Relaxed structures: La2Ni3Ga2

One point defect at a time was put into La2Ni3Ga2: Ni vacancy (6-fold site); Ni-on-Ga antisite; La vacancy (12-fold site). The perfect cell has 28 atoms. Its lattice was held, and the atoms relaxed.

La2Ni3Ga2 (P21/m), relaxed in r2SCAN:
{"group": "P2_1/m", "cell": {"a": 4.105, "b": 7.028, "c": 9.242, "beta": 102.83}, "sites": [["Ga", "4f", 0.3062, 0.561, 0.6124], ["La", "2e", 0.0617, 0.25, 0.1238], ["La", "2e", 0.1459, 0.75, 0.2923], ["Ni", "2e", 0.2275, 0.25, 0.455], ["Ni", "4f", 0.4405, 0.067, 0.881]]}

La2Ni3Ga2 (P21/m), relaxed in PBEsol:
{"group": "P2_1/m", "cell": {"a": 4.062, "b": 6.958, "c": 9.146, "beta": 102.83}, "sites": [["Ga", "4f", 0.3066, 0.56, 0.613], ["La", "2e", 0.0611, 0.25, 0.1226], ["La", "2e", 0.1456, 0.75, 0.2918], ["Ni", "2e", 0.2279, 0.25, 0.4558], ["Ni", "4f", 0.4399, 0.0661, 0.8796]]}

La2Ni3Ga2 (P21/m), relaxed in r2SCAN+rVV10:
{"group": "P2_1/m", "cell": {"a": 4.09, "b": 6.99, "c": 9.193, "beta": 102.85}, "sites": [["Ga", "4f", 0.3061, 0.5607, 0.6121], ["La", "2e", 0.0616, 0.25, 0.1237], ["La", "2e", 0.1456, 0.75, 0.2915], ["Ni", "2e", 0.2276, 0.25, 0.4552], ["Ni", "4f", 0.4404, 0.067, 0.8808]]}

A neutral Ni vacancy (6-fold site) in La2Ni3Ga2 (P21/m), 28-atom cell, relaxed in r2SCAN:
27
Lattice="-4.1049 0 7.0277 -4.1049 0 -7.0277 -2.0524 -9.0117 0" pbc="T T T"
La -6.152 -6.442 -5.322
Ni -4.111 -4.123 -5.281
La -4.103 -1.104 -5.277
Ni -4.075 -7.898 -3.864
Ga -6.158 -3.504 -3.901
Ga -4.199 -5.486 -3.119
Ni -6.173 -1.087 -3
La -6.143 -7.895 -1.757
Ni -6.16 -4.844 -1.757
La -4.033 -2.636 -1.757
Ni -6.173 -1.087 -0.514
Ga -8.107 -5.512 -0.396
Ga -4.199 -5.486 -0.395
Ni -2.041 -1.133 -0.36
Ni -8.225 -7.933 0.367
Ni -4.075 -7.898 0.35
Ga -6.158 -3.504 0.387
Ga -2.064 -3.473 0.555
La -6.152 -6.442 1.808
Ni -4.111 -4.123 1.767
La -4.103 -1.104 1.764
Ga -6.169 -3.473 2.959
Ni -4.12 -7.933 3.146
Ga -4.002 -5.512 3.909
Ni -6.146 -1.133 3.874
La -6.171 -7.841 5.271
La -4.191 -2.652 5.271

A neutral Ni vacancy (6-fold site) in La2Ni3Ga2 (P21/m), 28-atom cell, relaxed in PBEsol:
27
Lattice="-4.062 0 6.9581 -4.062 0 -6.9581 -2.031 -8.918 0" pbc="T T T"
La -6.093 -6.355 -5.233
Ni -4.063 -4.079 -5.221
La -4.059 -1.084 -5.224
Ga -6.092 -3.455 -3.872
Ga -4.113 -5.447 -3.077
Ni -6.105 -1.078 -3.001
La -6.09 -7.826 -1.74
Ni -6.096 -4.817 -1.74
La -4.028 -2.607 -1.74
Ni -6.105 -1.078 -0.478
Ga -8.074 -5.456 -0.4
Ga -4.113 -5.447 -0.402
Ni -2.019 -1.115 -0.422
Ni -8.141 -7.833 0.416
Ni -4.041 -7.83 0.402
Ga -6.092 -3.455 0.393
Ga -2.034 -3.44 0.505
Ni -4.063 -4.079 1.742
La -4.059 -1.084 1.745
La -6.093 -6.355 1.754
Ga -6.096 -3.44 2.974
Ni -8.103 -7.83 3.077
Ni -4.079 -7.833 3.063
Ga -4.012 -5.456 3.879
Ni -6.081 -1.115 3.901
La -6.097 -7.789 5.219
La -4.099 -2.619 5.219

A neutral Ni vacancy (6-fold site) in La2Ni3Ga2 (P21/m), 28-atom cell, relaxed in r2SCAN+rVV10:
27
Lattice="-4.0903 0 6.9902 -4.0903 0 -6.9902 -2.0452 -8.963 0" pbc="T T T"
La -6.13 -6.413 -5.279
Ni -4.096 -4.103 -5.252
La -4.089 -1.1 -5.249
Ni -4.061 -7.856 -3.853
Ga -6.136 -3.487 -3.884
Ga -4.169 -5.452 -3.099
Ni -6.151 -1.084 -2.995
La -6.122 -7.851 -1.748
Ni -6.137 -4.823 -1.748
La -4.028 -2.609 -1.748
Ni -6.151 -1.084 -0.501
Ga -8.094 -5.477 -0.397
Ga -4.169 -5.452 -0.397
Ni -2.034 -1.127 -0.368
Ni -8.196 -7.887 0.376
Ni -4.061 -7.856 0.358
Ga -6.136 -3.487 0.389
Ga -2.056 -3.467 0.537
La -6.13 -6.413 1.784
Ni -4.096 -4.103 1.757
La -4.089 -1.1 1.754
Ga -6.147 -3.467 2.958
Ni -4.106 -7.887 3.12
Ga -4.004 -5.477 3.892
Ni -6.125 -1.127 3.863
La -6.146 -7.792 5.243
La -4.167 -2.626 5.243

A neutral Ni-on-Ga antisite in La2Ni3Ga2 (P21/m), 28-atom cell, relaxed in r2SCAN:
28
Lattice="-4.1049 0 7.0277 -4.1049 0 -7.0277 -2.0524 -9.0117 0" pbc="T T T"
Ni -4.112 -4.055 -5.264
La -4.063 -1.141 -5.267
La -6.148 -6.347 -5.237
Ga -6.159 -3.462 -3.964
Ga -4.083 -5.517 -3.074
Ni -6.158 -1.052 -3.13
Ni -2.052 -1.124 -2.97
La -6.143 -7.866 -1.762
Ni -6.155 -4.949 -1.816
La -4.211 -2.675 -1.663
Ni -6.157 -0.783 -0.726
Ni -2.055 -1.099 -0.497
Ga -8.175 -5.481 -0.398
Ga -4.139 -5.507 -0.396
Ni -6.157 -3.957 0.441
Ga -2.051 -3.488 0.418
Ni -4.094 -7.971 0.485
Ni -8.229 -7.866 0.504
La -6.165 -6.376 1.777
Ni -4.097 -4.064 1.754
La -4.147 -1.15 1.761
Ni -4.1 -7.921 3.014
Ga -6.156 -3.458 3.03
Ni -8.212 -7.988 3.098
Ga -4.125 -5.506 3.95
La -6.172 -7.841 5.282
Ni -6.158 -4.863 5.279
La -3.998 -2.658 5.37

A neutral Ni-on-Ga antisite in La2Ni3Ga2 (P21/m), 28-atom cell, relaxed in PBEsol:
28
Lattice="-4.062 0 6.9581 -4.062 0 -6.9581 -2.031 -8.918 0" pbc="T T T"
La -6.086 -6.296 -5.196
Ni -4.071 -4.03 -5.214
La -4.029 -1.12 -5.216
Ga -6.096 -3.436 -3.911
Ga -4.044 -5.471 -3.056
Ni -6.093 -1.065 -3.069
Ni -2.03 -1.103 -2.946
Ni -6.091 -4.891 -1.791
La -6.088 -7.807 -1.737
La -4.147 -2.639 -1.662
Ni -6.092 -0.909 -0.613
Ni -2.032 -1.088 -0.464
Ga -8.087 -5.43 -0.396
Ga -4.097 -5.447 -0.394
Ni -6.096 -3.766 0.406
Ga -2.031 -3.453 0.408
Ni -4.058 -7.853 0.468
Ni -8.129 -7.802 0.483
La -6.099 -6.288 1.75
Ni -4.056 -4.033 1.735
La -4.095 -1.121 1.743
Ni -8.122 -7.88 3.047
Ni -4.062 -7.835 2.995
Ga -6.093 -3.399 2.991
Ga -4.079 -5.461 3.898
La -6.097 -7.786 5.225
Ni -6.092 -4.819 5.216
La -3.978 -2.627 5.3

A neutral Ni-on-Ga antisite in La2Ni3Ga2 (P21/m), 28-atom cell, relaxed in r2SCAN+rVV10:
28
Lattice="-4.0903 0 6.9902 -4.0903 0 -6.9902 -2.0452 -8.963 0" pbc="T T T"
La -6.126 -6.324 -5.211
Ni -4.096 -4.037 -5.237
La -4.046 -1.138 -5.241
Ga -6.138 -3.45 -3.94
Ga -4.07 -5.486 -3.062
Ni -6.135 -1.051 -3.11
Ni -2.045 -1.117 -2.951
La -6.123 -7.826 -1.752
Ni -6.134 -4.92 -1.802
La -4.194 -2.654 -1.655
Ni -6.134 -0.811 -0.697
Ni -2.047 -1.094 -0.486
Ga -8.149 -5.45 -0.398
Ga -4.122 -5.476 -0.396
Ni -6.136 -3.893 0.433
Ga -2.044 -3.474 0.415
Ni -4.081 -7.922 0.48
Ni -8.196 -7.827 0.495
Ni -4.084 -4.046 1.744
La -4.134 -1.143 1.75
La -6.144 -6.34 1.762
Ni -4.088 -7.876 3
Ga -6.134 -3.439 3.018
Ni -8.181 -7.94 3.079
Ga -4.11 -5.475 3.925
Ni -6.136 -4.834 5.247
La -6.148 -7.802 5.251
La -3.986 -2.638 5.34

A neutral La vacancy (12-fold site) in La2Ni3Ga2 (P21/m), 28-atom cell, relaxed in r2SCAN:
27
Lattice="-4.1049 0 7.0277 -4.1049 0 -7.0277 -2.0524 -9.0117 0" pbc="T T T"
La -6.157 -6.35 -5.273
La -4.105 -1.141 -5.338
Ni -4.105 -4.049 -5.146
Ni -4.118 -8.007 -3.911
Ga -6.315 -3.47 -3.852
Ga -4.1 -5.526 -3.065
Ni -6.255 -1.157 -2.944
La -6.185 -7.867 -1.757
Ni -6.165 -4.844 -1.757
La -4.103 -2.618 -1.757
Ni -6.255 -1.157 -0.57
Ni -1.957 -1.146 -0.575
Ga -4.1 -5.526 -0.449
Ga -8.213 -5.373 -0.439
Ga -6.315 -3.47 0.339
Ga -1.89 -3.464 0.332
Ni -8.196 -8.036 0.441
Ni -4.118 -8.007 0.397
Ni -4.105 -4.049 1.632
La -6.157 -6.35 1.759
La -4.105 -1.141 1.825
Ni -4.091 -8.036 3.073
Ga -5.995 -3.464 3.182
Ga -4.108 -5.373 3.953
Ni -6.062 -1.146 4.089
La -6.139 -7.916 5.271
Ni -6.15 -4.848 5.271

A neutral La vacancy (12-fold site) in La2Ni3Ga2 (P21/m), 28-atom cell, relaxed in PBEsol:
27
Lattice="-4.062 0 6.9581 -4.062 0 -6.9581 -2.031 -8.918 0" pbc="T T T"
La -4.064 -1.107 -5.257
La -6.092 -6.272 -5.219
Ni -4.062 -4.005 -5.073
Ni -4.075 -7.906 -3.897
Ga -6.275 -3.417 -3.8
Ga -4.057 -5.499 -3.039
Ni -6.181 -1.121 -2.929
La -6.113 -7.818 -1.74
Ni -6.098 -4.824 -1.74
La -4.061 -2.619 -1.74
Ni -1.943 -1.127 -0.556
Ni -6.181 -1.121 -0.55
Ga -4.057 -5.499 -0.44
Ga -8.127 -5.369 -0.43
Ga -6.275 -3.417 0.321
Ga -1.847 -3.418 0.317
Ni -8.111 -7.903 0.443
Ni -4.075 -7.906 0.418
Ni -4.062 -4.005 1.594
La -6.092 -6.272 1.74
La -4.064 -1.107 1.778
Ni -4.049 -7.903 3.036
Ga -5.909 -3.418 3.162
Ga -4.065 -5.369 3.909
Ni -6.005 -1.127 4.035
La -6.082 -7.873 5.219
Ni -6.088 -4.83 5.219

A neutral La vacancy (12-fold site) in La2Ni3Ga2 (P21/m), 28-atom cell, relaxed in r2SCAN+rVV10:
27
Lattice="-4.0903 0 6.9902 -4.0903 0 -6.9902 -2.0452 -8.963 0" pbc="T T T"
La -4.09 -1.131 -5.309
La -6.135 -6.323 -5.244
Ni -4.09 -4.027 -5.112
Ni -4.104 -7.964 -3.889
Ga -6.294 -3.453 -3.834
Ga -4.086 -5.496 -3.048
Ni -6.246 -1.153 -2.927
La -6.164 -7.824 -1.748
Ni -6.144 -4.814 -1.748
La -4.088 -2.594 -1.748
Ni -6.246 -1.153 -0.568
Ni -1.936 -1.145 -0.572
Ga -4.086 -5.496 -0.447
Ga -8.184 -5.347 -0.434
Ga -6.294 -3.453 0.339
Ga -1.882 -3.448 0.332
Ni -8.167 -7.986 0.434
Ni -4.104 -7.964 0.394
Ni -4.09 -4.027 1.617
La -6.135 -6.323 1.749
La -4.09 -1.131 1.814
Ni -4.076 -7.986 3.062
Ga -5.973 -3.448 3.163
Ga -4.093 -5.347 3.929
Ni -6.027 -1.145 4.067
La -6.117 -7.87 5.243
Ni -6.128 -4.818 5.243
